Computed properties of CaCdSi2O6 (P4/mmm)

CaCdSi2O6 was built from CaSiO3 (Pm-3m) by making a 1 + 1 superlattice of Ca and Cd (001) planes.

HSE06: hybrid DFT (our DFT code), gave the structure
r2SCAN: meta-GGA DFT (our DFT code), relaxed for itself
RPA@r2SCAN: random-phase approximation (VASP), at the HSE06 geometry

Computing times, on virtual CPUs of a shared AMD EPYC server
Method | k-points | One run
HSE06 (our DFT code) | 7×7×4 | 70 s on 2 CPUs
HSE06 (VASP) | 4×4×2 | not given
r2SCAN (our DFT code) | 7×7×4 | 22 s on 1 CPU
MS2 (GPAW) | 7×7×4 | not given
HLE17 (VASP) | 7×7×4 | not given
RS-DDH (VASP) | 4×4×2 | not given
RPA@r2SCAN (VASP) | n/a | not given
One run is the wall time to compute the 10-atom cell from scratch, at fixed geometry with those k-points, plus any analysis of its bands, orbitals and charges, which differs between methods. One run of RS-DDH (VASP) leaves out the run for its permittivity. Semilocal runs correct the energies, forces and stresses of HSE06 (VASP) for a coarse k-mesh, and a single run's time leaves them out. The RPA's time for a cell covers about twenty starts of its program, on the primitive cell and several k-meshes, which count as one run.

A machine-learned potential finds that this structure, once disturbed, distorts and gains at least 26 meV per atom. The RPA's numerical error is about 5 meV per atom in a crystal with a clear gap and 15 in one without, or at times three times that, so it doesn't resolve smaller differences.

Band gap (eV): HSE06 gives 4.23, r2SCAN gives 3.17
Formation energy (eV/atom): HSE06 gives −2.396, r2SCAN gives −2.564, RPA@r2SCAN gives −2.598
Volume per atom (Å³): HSE06 gives 9.10, r2SCAN gives 9.13
Harmonic-mean electron mass (m_e): r2SCAN gives 0.597

In HSE06 the gap is indirect; the valence edge is mainly O p; the conduction edge is mainly Cd s.

At 0 K, PBEsol in our DFT code finds no imaginary vibration at the zone centre, though the machine-learned potential MACE-MPA-0 finds it unstable, with imaginary vibration in a supercell of 40 atoms (down to 168i cm⁻¹).

The crystal is tetragonal (P4/mmm). Its primitive cell in POSCAR format:
CaCdSi2O6
1.0
3.5701 0 0
0 3.5701 0
0 0 7.1366
O Si Cd Ca
6 2 1 1
Direct
0 0.5 0.2511
0 0.5 0.7489
0.5 0 0.2511
0.5 0 0.7489
0.5 0.5 0
0.5 0.5 0.5
0.5 0.5 0.25
0.5 0.5 0.75
0 0 0
0 0 0.5